Computed properties of Zr8TeSe2S (P2/m)

Zr8TeSe2S was derived from Zr2S (P63/mmc) by replacing 50% of the S by Se in an ordered pattern, then making a 2 + 2 superlattice of S and Te (100) planes ({0001} on the underlying hexagonal axes).

We optimised the atoms and lattice with plane-wave r2SCAN, keeping the symmetry. For comparison we relaxed it with the hybrid HSE06 and PBEsol.

Computing times, on virtual CPUs of a shared AMD EPYC server
Method | k-points | One run
r2SCAN | 10×6×2 | 2 min on 4 CPUs
PBEsol | 10×6×2 | 2.7 min on 2 CPUs
HSE06 | 10×6×2 | 1.9 min on 16 CPUs
One run is the wall time to compute the 24-atom cell from scratch, at fixed geometry with those k-points, plus any analysis of its bands, orbitals and charges, which differs between methods.

The formation energy's elemental references include the S8 molecule. HSE06 tends to make a metal's bands too wide and its moments too large, so a GGA is often nearer to measurement. The density of states is a broadened average over interpolated bands, and can be 20% or more from the value at the Fermi level itself. The k-mesh alone can make changes of about 3% in the density of states, so its trend here is hardly resolved.

data_Zr8TeSe2S
_symmetry_space_group_name_H-M 'P2/m'
_symmetry_Int_Tables_number 10
_cell_length_a 6.102
_cell_length_b 3.521
_cell_length_c 24.811
_cell_angle_alpha 90
_cell_angle_beta 90
_cell_angle_gamma 90
loop_
_atom_site_label
_atom_site_fract_x
_atom_site_fract_y
_atom_site_fract_z
Se1 0.0019 0 0.6289
Se2 0.4962 0.5 0.1213
Te1 0.505 0.5 0.3714
S1 0.0033 0 0.1212
Zr1 0.6757 0 0.2887
Zr2 0.1597 0.5 0.8072
Zr3 0.1583 0.5 0.2922
Zr4 0.3269 0 0.196
Zr5 0.1577 0.5 0.4504
Zr6 0.327 0 0.0469
Zr7 0.324 0 0.5457
Zr8 0.8398 0.5 0.0499

Property | Method and value
Formation energy (eV/atom) | r2SCAN gives −0.963, HSE06 gives −0.985, PBEsol gives −0.880
Volume per atom (Å³) | r2SCAN gives 22.21, HSE06 gives 21.86, PBEsol gives 21.39
Density of states within 0.4 eV of E_F (states/eV per atom) | r2SCAN gives 0.52, HSE06 gives 0.38, PBEsol gives 0.58

It has no band gap in r2SCAN, and the states at the Fermi level are mainly Zr d. It has none in HSE06 either.

At 0 K, the machine-learned potential SevenNet-0 finds no imaginary vibration in a supercell of 48 atoms.